Crystal record: Li2Mn3NbO8 (Cc)

The starting structure is Materials Project mp-756486.

VASP relaxed the atoms and the lattice in PBE+U, with PBE PAW potentials (Li_sv, O, Mn_pv, Nb_pv), a 520 eV cutoff, Gaussian smearing of 0.05 eV, U = 3.9 eV on Mn d and 5×5×2 k-points along the computed cell's own vectors. r2SCAN was run once at that geometry, with no U, from the same starting spins. The spins are collinear and spin–orbit coupling is left out, so no moment has an orbital part. An atom's moment is the part within a sphere round it, so the atoms' moments needn't add up to the cell's. In a test, such moments on V to Ni lay typically 0.2 to 0.4 μB from measured ordered moments. In a test, a search of spin orders like the one below ended with antiparallel spins for three in four known antiferromagnets, and with parallel ones for seven in eight ferromagnets.

Computing times, on virtual CPUs of a shared Intel Xeon server
Method | k-points | Work | Runs | Total CPU time
PBE+U (VASP) | 5×5×2 | 1 cell of 28 atoms, relaxed | 6 | 4.3 h
r2SCAN (VASP) | 5×5×2 | 1 cell of 28 atoms, fixed geometry | 1 | 1.9 h
A total includes any relaxation, mostly from another method's geometry, and further runs for band edges, spin states, other properties or references, whose cells and meshes can differ.

The PBE+U formation energy is against the pure elements, each relaxed by the same method but with no U on Mn. It includes the fitted corrections of Wang et al. (2021) that the Materials Project uses: −0.687 eV for each O and −1.668 eV for each Mn. In a test on known compounds, such values lay typically 0.05 eV per atom from measured enthalpies, and over 0.18 in one case of ten. It doesn't show whether the crystal is stable against other compounds.

The crystal is monoclinic (Cc). Its 28-atom cell in POSCAR format:
Li2Mn3NbO8
1.0
3.0119 -5.1413 0.0019
3.0119 5.1413 0.0019
-0.6625 0 9.9028
Li O Mn Nb
4 16 6 2
Direct
0.6766 0.3459 0.0962
0.006 0.0005 0.0118
0.0005 0.006 0.5118
0.3459 0.6766 0.5962
0.8296 0.6552 0.4136
0.5367 0.4989 0.6535
0.6736 0.3401 0.8845
0.9928 0.989 0.6973
0.989 0.9928 0.1973
0.3167 0.1626 0.4057
0.976 0.4705 0.6414
0.5136 0.0379 0.667
0.1366 0.801 0.9081
0.801 0.1366 0.4081
0.4705 0.976 0.1414
0.0379 0.5136 0.167
0.3401 0.6736 0.3845
0.6552 0.8296 0.9136
0.4989 0.5367 0.1535
0.1626 0.3167 0.9057
0.8318 0.6581 0.784
0.3391 0.172 0.7853
0.831 0.1673 0.7872
0.1673 0.831 0.2872
0.6581 0.8318 0.284
0.172 0.3391 0.2853
0.6882 0.3529 0.5102
0.3529 0.6882 0.0102

Spin moments in μB, in the same order of atoms:
PBE+U: 0.00 0.00 0.00 0.00 −0.05 −0.06 −0.02 −0.01 0.01 0.00 0.07 0.00 −0.04 0.04 −0.07 0.00 0.02 0.05 0.06 0.00 3.83 −3.85 3.86 −3.86 −3.83 3.85 −0.03 0.03
r2SCAN: 0.00 0.00 0.00 0.00 −0.06 −0.06 −0.01 0.00 0.00 0.00 0.10 0.00 −0.04 0.04 −0.10 0.00 0.01 0.06 0.06 0.00 3.70 −3.70 3.72 −3.72 −3.70 3.70 −0.05 0.05

Net spin moment of the 28-atom cell: PBE+U gives 0.00 μB, r2SCAN gives 0.00 μB
Formation energy: PBE+U gives −2.374 eV/atom
Volume: PBE+U gives 10.95 Å³ per atom

In PBE+U the state given has antiparallel spins that cancel, and a gap at the computed k-points. Its spins started with sizes of 5 μB on Mn. The crystal was first relaxed from a start with parallel spins, and two other patterns of signs were then tried at that geometry. The lower lay 16 meV per atom of Mn below the first state, so it was relaxed in its turn and is the one given. The first had parallel spins, with a net moment of 24.00 μB for this cell. An order that wasn't tried may lie lower. The relaxation kept the symmetry of the atoms and their starting spins. Any distortions of under 0.02 Å were then averaged out.